Relaxed structures: Cs2SnI6

In Cs2SnI6, one Sn atom in 4 was replaced by Ga, Ta or Bi. All runs used one cell of 36 atoms, in which the atoms and the lattice relaxed.

Ta substituting for Sn in Cs2SnI6 (Fm-3m), 1 in 4, relaxed in PBEsol (our DFT code):
{"group": "Pm-3m", "cell": {"a": 11.518}, "sites": [["Cs", "8g", 0.2567, 0.2567, 0.2567], ["I", "6e", 0, 0, 0.2383], ["I", "6f", 0.2513, 0.5, 0.5], ["I", "12h", 0, 0.2473, 0.5], ["Sn", "3c", 0, 0.5, 0.5], ["Ta", "1a", 0, 0, 0]]}

Ta substituting for Sn in Cs2SnI6 (Fm-3m), 1 in 4, relaxed in r2SCAN (our DFT code):
{"group": "Pm-3m", "cell": {"a": 11.802}, "sites": [["Cs", "8g", 0.2574, 0.2574, 0.2574], ["I", "6e", 0, 0, 0.2343], ["I", "6f", 0.2471, 0.5, 0.5], ["I", "12h", 0, 0.2518, 0.5], ["Sn", "3c", 0, 0.5, 0.5], ["Ta", "1a", 0, 0, 0]]}

Ta substituting for Sn in Cs2SnI6 (Fm-3m), 1 in 4, relaxed in vdW-DF-cx (SIESTA):
{"group": "Pm-3m", "cell": {"a": 11.513}, "sites": [["Cs", "8g", 0.2554, 0.2554, 0.2554], ["I", "6e", 0, 0, 0.24], ["I", "6f", 0.2544, 0.5, 0.5], ["I", "12h", 0, 0.2438, 0.5], ["Sn", "3c", 0, 0.5, 0.5], ["Ta", "1a", 0, 0, 0]]}
